Trigonal CoNi3PbGe from first principles

This crystal was derived from CoNi3SiGe (P3m1; itself made from Ni2Si by substitution) by replacing Si by Pb.

PBEsol: plane-wave DFT (VASP), gave the structure
MACE-MPA-0: machine-learned potential, relaxed for itself
r2SCAN: meta-GGA DFT (VASP), at the PBEsol geometry

Computing times, on virtual CPUs of a shared Intel Xeon server
Method | k-points | One run
PBEsol (VASP) | 12×12×8 | 3.7 min on 4 CPUs
r2SCAN (VASP) | 12×12×8 | 17 min on 2 CPUs
MACE-MPA-0 | n/a | under 1 s on 1 CPU
One run is the wall time to compute the 6-atom cell from scratch, at fixed geometry with those k-points, plus any analysis of its bands, orbitals and charges, which differs between methods.

A machine-learned potential finds that this structure, once disturbed, distorts and gains at least 36 meV per atom. The density of states is a broadened average over interpolated bands, and can be 20% or more from the value at the Fermi level itself. The spins were started parallel, and another order may lie lower.

data_CoNi3PbGe
_symmetry_space_group_name_H-M 'P3m1'
_symmetry_Int_Tables_number 156
_cell_length_a 4.005
_cell_length_b 4.005
_cell_length_c 5.683
_cell_angle_alpha 90
_cell_angle_beta 90
_cell_angle_gamma 120
loop_
_atom_site_label
_atom_site_fract_x
_atom_site_fract_y
_atom_site_fract_z
Pb1 0 0 0.3082
Co1 0.3333 0.6667 0.5725
Ni1 0.6667 0.3333 0.1076
Ni2 0 0 0.8077
Ni3 0.3333 0.6667 0.9993
Ge1 0.6667 0.3333 0.7046

At 0 K, MACE-MPA-0 finds it unstable, with imaginary vibration in a supercell of 48 atoms (down to 30i cm⁻¹). In PBEsol it is unstable against its elements.

Property | PBEsol | MACE-MPA-0 | r2SCAN
Formation energy (eV/atom) | 0.028 | 0.075 | n/a
Spin moment per atom (μB) | 0.06 | n/a | 0.17
Volume per atom (Å³) | 13.16 | 14.04 | n/a
Bulk modulus (GPa) | n/a | 89 | n/a
Density of states at E_F (states/eV per atom) | 0.84 | n/a | 0.61

It has no band gap in PBEsol, and the states at the Fermi level are mainly Ni d and Co d.